Relaxed structures: HfTi2C2N

Films of HfTi2C2N with (110) faces were cut to different thicknesses. Each has the bulk's composition, and bare surfaces. The in-plane lattice was held at the bulk's, and all atoms relaxed.

HfTi2C2N (I4mm), relaxed in r2SCAN:
{"group": "I4mm", "cell": {"a": 3.136, "c": 13.149}, "sites": [["C", "2a", 0, 0, 0.5056], ["C", "2a", 0, 0, 0.8314], ["Hf", "2a", 0, 0, 0.3326], ["N", "2a", 0, 0, 0.1627], ["Ti", "2a", 0, 0, 0.0042], ["Ti", "2a", 0, 0, 0.6635]]}

HfTi2C2N (I4mm), relaxed in r2SCAN+SOC:
{"group": "I4mm", "cell": {"a": 3.135, "c": 13.148}, "sites": [["C", "2a", 0, 0, 0.5055], ["C", "2a", 0, 0, 0.8314], ["Hf", "2a", 0, 0, 0.3326], ["N", "2a", 0, 0, 0.1628], ["Ti", "2a", 0, 0, 0.0042], ["Ti", "2a", 0, 0, 0.6635]]}

The (110) surface of HfTi2C2N (I4mm), 4.4 Å film, relaxed in r2SCAN:
12
Lattice="4.4356 0 0 -2.2178 6.5745 0 0 0 15.2015" pbc="T T F"
C 0 0.064 6.505
C 0 4.363 6.479
Hf 2.218 4.374 6.49
Ti 2.218 0.041 6.618
N 2.218 2.144 6.551
Ti 0 2.163 6.64
Ti 0 0.041 8.583
Ti 2.218 2.163 8.561
C 2.218 0.064 8.696
N 0 2.144 8.65
Hf 0 4.374 8.711
C 2.218 4.363 8.722

The (110) surface of HfTi2C2N (I4mm), 4.4 Å film, relaxed in PBEsol:
12
Lattice="4.4029 0 0 -2.2014 6.5316 0 0 0 15.2015" pbc="T T F"
C 0 0.062 6.506
N 2.201 2.128 6.545
C 0 4.339 6.484
Hf 2.201 4.342 6.495
Ti 2.201 0.042 6.623
Ti 0 2.15 6.645
Ti 0 0.042 8.579
Ti 2.201 2.15 8.556
C 2.201 0.062 8.696
N 0 2.128 8.657
Hf 0 4.342 8.707
C 2.201 4.339 8.718

The (110) surface of HfTi2C2N (I4mm), 4.4 Å film, relaxed in r2SCAN+SOC:
12
Lattice="4.4336 0 0 -2.2168 6.5737 0 0 0 15.2015" pbc="T T F"
C 0 0.063 6.506
C 0 4.362 6.479
Hf 2.217 4.373 6.491
Ti 2.217 0.041 6.618
N 2.217 2.144 6.551
Ti 0 2.163 6.64
Ti 0 0.041 8.583
Ti 2.217 2.163 8.561
C 2.217 0.063 8.696
N 0 2.144 8.651
Hf 0 4.373 8.711
C 2.217 4.362 8.722

The (110) surface of HfTi2C2N (I4mm), 6.6 Å film, relaxed in r2SCAN:
18
Lattice="4.4356 0 0 -2.2178 6.5745 0 0 0 17.403" pbc="T T F"
C 0 4.353 6.401
C 0 0.074 6.5
Hf 2.218 4.363 6.482
Ti 2.218 0.071 6.635
N 2.218 2.136 6.562
Ti 0 2.15 6.679
Ti 0 0.003 8.702
C 2.218 0.057 8.702
N 0 2.151 8.702
Ti 2.218 2.182 8.702
Hf 0 4.392 8.702
C 2.218 4.366 8.702
Ti 0 2.15 10.724
Ti 2.218 0.071 10.768
N 2.218 2.136 10.841
C 0 0.074 10.903
Hf 2.218 4.363 10.921
C 0 4.353 11.002

The (110) surface of HfTi2C2N (I4mm), 6.6 Å film, relaxed in PBEsol:
18
Lattice="4.4029 0 0 -2.2014 6.5316 0 0 0 17.403" pbc="T T F"
C 0 4.333 6.41
C 0 0.071 6.514
Hf 2.201 4.331 6.499
Ti 2.201 0.068 6.648
N 2.201 2.121 6.564
Ti 0 2.139 6.691
Ti 0 0.004 8.702
C 2.201 0.058 8.702
N 0 2.134 8.702
Ti 2.201 2.168 8.702
C 2.201 4.339 8.702
Hf 0 4.362 8.702
Ti 0 2.139 10.712
Ti 2.201 0.068 10.755
N 2.201 2.121 10.839
C 0 0.071 10.889
Hf 2.201 4.331 10.904
C 0 4.333 10.993

The (110) surface of HfTi2C2N (I4mm), 6.6 Å film, relaxed in r2SCAN+SOC:
18
Lattice="4.4336 0 0 -2.2168 6.5737 0 0 0 17.403" pbc="T T F"
C 0 4.353 6.402
C 0 0.073 6.5
Hf 2.217 4.363 6.484
Ti 2.217 0.07 6.635
N 2.217 2.136 6.562
Ti 0 2.15 6.679
Ti 0 0.003 8.702
C 2.217 0.057 8.702
N 0 2.151 8.702
Ti 2.217 2.181 8.702
Hf 0 4.392 8.702
C 2.217 4.366 8.702
Ti 0 2.15 10.724
Ti 2.217 0.07 10.768
N 2.217 2.136 10.841
C 0 0.073 10.903
Hf 2.217 4.363 10.919
C 0 4.353 11.001

The (110) surface of HfTi2C2N (I4mm), 8.8 Å film, relaxed in r2SCAN:
24
Lattice="4.4356 0 0 -2.2178 6.5745 0 0 0 19.6045" pbc="T T F"
C 0 4.346 6.389
C 0 0.08 6.495
Hf 2.218 4.362 6.461
Ti 2.218 0.081 6.643
N 2.218 2.132 6.59
Ti 0 2.144 6.688
C 2.218 4.365 8.647
Ti 0 0.018 8.729
C 2.218 0.061 8.695
N 0 2.148 8.686
Ti 2.218 2.173 8.744
Hf 0 4.388 8.7
Ti 2.218 0.018 10.875
C 0 0.061 10.91
N 2.218 2.148 10.919
Ti 0 2.173 10.86
Hf 2.218 4.388 10.904
C 0 4.365 10.958
Ti 2.218 2.144 12.917
Ti 0 0.081 12.962
N 0 2.132 13.015
C 2.218 0.08 13.11
Hf 0 4.362 13.144
C 2.218 4.346 13.215

The (110) surface of HfTi2C2N (I4mm), 8.8 Å film, relaxed in PBEsol:
24
Lattice="4.4029 0 0 -2.2014 6.5316 0 0 0 19.6045" pbc="T T F"
C 0 4.328 6.405
C 0 0.076 6.516
Hf 2.201 4.33 6.482
N 2.201 2.118 6.597
Ti 2.201 0.077 6.663
Ti 0 2.132 6.707
Ti 0 0.018 8.737
C 2.201 0.061 8.707
N 0 2.131 8.696
C 2.201 4.338 8.654
Hf 0 4.357 8.708
Ti 2.201 2.161 8.755
Ti 0 2.161 10.849
Ti 2.201 0.018 10.867
C 0 0.061 10.898
N 2.201 2.131 10.908
Hf 2.201 4.357 10.896
C 0 4.338 10.95
Ti 0 0.077 12.942
Ti 2.201 2.132 12.897
N 0 2.118 13.008
C 2.201 0.076 13.089
Hf 0 4.33 13.122
C 2.201 4.328 13.2

The (110) surface of HfTi2C2N (I4mm), 8.8 Å film, relaxed in r2SCAN+SOC:
24
Lattice="4.4336 0 0 -2.2168 6.5737 0 0 0 19.6045" pbc="T T F"
C 0 4.346 6.391
C 0 0.079 6.495
Hf 2.217 4.362 6.463
Ti 2.217 0.08 6.643
N 2.217 2.133 6.59
Ti 0 2.144 6.688
C 2.217 4.365 8.648
Ti 0 0.018 8.73
C 2.217 0.06 8.695
N 0 2.149 8.686
Ti 2.217 2.173 8.745
Hf 0 4.387 8.701
Ti 2.217 0.018 10.875
C 0 0.06 10.91
N 2.217 2.149 10.919
Ti 0 2.173 10.86
Hf 2.217 4.387 10.904
C 0 4.365 10.957
Ti 2.217 2.144 12.917
Ti 0 0.08 12.961
N 0 2.133 13.015
C 2.217 0.079 13.11
Hf 0 4.362 13.141
C 2.217 4.346 13.213
